Relaxed structures: HfTiN

One point defect at a time was put into HfTiN: Ti vacancy; Hf-on-Ti antisite; N interstitial. The perfect cell has 24 atoms. Its lattice was held, and the atoms relaxed.

HfTiN (Pmn21), relaxed in PBE (Quantum ESPRESSO):
{"group": "Pmn2_1", "cell": {"a": 3.152, "b": 5.204, "c": 5.124}, "sites": [["Hf", "2a", 0, 0.4403, 0.2809], ["N", "2a", 0, 0.7704, 0.0041], ["Ti", "2a", 0, 0.0605, 0.715]]}

A neutral Ti vacancy in HfTiN (Pmn21), 24-atom cell, relaxed in PBE (Quantum ESPRESSO):
23
Lattice="0 5.2039 5.1242 0 -5.2039 5.1242 6.3042 0 5.1242" pbc="T T T"
N 1.576 1.238 2.541
Hf 0.05 -2.967 3.679
Ti 1.576 -0.308 3.994
N 0.013 -1.217 5.079
N 3.139 -1.217 5.079
Hf 1.576 -2.301 6.227
Hf 1.576 3.043 6.189
Hf 4.664 -2.314 6.285
Ti 0.05 0.359 6.538
Ti 3.102 0.359 6.538
Ti 6.278 0.316 6.591
N 1.576 1.217 7.591
N 4.694 1.148 7.702
Hf 3.185 -2.889 8.838
Hf 3.102 2.237 8.803
Hf 6.271 2.314 8.838
Ti 4.79 -0.356 9.18
Ti 4.666 4.848 9.18
N 3.221 -1.174 10.25
N 6.235 4.03 10.25
Hf 4.792 -2.314 11.41
Ti 3.178 0.316 11.715
N 4.762 1.148 12.827

A neutral Hf-on-Ti antisite in HfTiN (Pmn21), 24-atom cell, relaxed in PBE (Quantum ESPRESSO):
24
Lattice="0 5.2039 5.1242 0 -5.2039 5.1242 6.3042 0 5.1242" pbc="T T T"
N 1.576 1.187 2.547
Ti 1.576 -0.317 4.024
N 0.004 -1.197 5.108
N 3.148 -1.197 5.108
Hf 1.576 -2.299 6.249
Hf 1.576 2.92 6.246
Hf 4.709 -2.292 6.256
Ti 3.162 0.335 6.558
Ti 6.3 0.3 6.607
N 1.576 1.251 7.615
N 4.73 1.193 7.665
Hf 3.157 -2.944 8.826
Hf 6.291 -2.885 8.793
Hf 3.165 2.319 8.793
Hf 6.3 2.26 8.826
Hf 1.576 -0.299 9.118
Ti 4.732 -0.315 9.146
Ti 4.724 4.889 9.146
N 3.193 -1.222 10.253
N 6.263 3.982 10.253
Hf 4.747 -2.292 11.38
Ti 3.156 0.3 11.731
Ti 6.294 0.335 11.682
N 4.726 1.193 12.789

A neutral N interstitial in HfTiN (Pmn21), 24-atom cell, relaxed in PBE (Quantum ESPRESSO):
25
Lattice="0 5.2039 5.1242 0 -5.2039 5.1242 6.3042 0 5.1242" pbc="T T T"
N 1.538 1.214 2.54
Ti 1.581 -0.386 3.955
N 3.141 -1.193 5.1
Hf 1.526 -2.195 6.329
Hf 4.684 -2.228 6.311
Hf 1.575 2.976 6.311
Ti 3.163 0.394 6.511
Ti 6.282 0.357 6.533
N 1.564 1.201 7.662
N 4.722 1.214 7.664
Hf 3.15 -2.99 8.881
Hf 6.282 -2.96 8.886
Hf 3.11 2.214 8.881
Hf 6.282 2.18 8.907
Ti 1.482 -0.424 9.026
Ti 4.778 4.78 9.026
Ti 4.678 -0.386 9.079
N 6.282 -1.136 10.148
N 3.119 -1.194 10.224
N 6.282 3.97 10.318
Hf 4.734 -2.195 11.453
Ti 3.096 0.394 11.635
Ti 6.282 0.377 11.683
N 6.282 -1.284 12.814
N 4.696 1.201 12.786
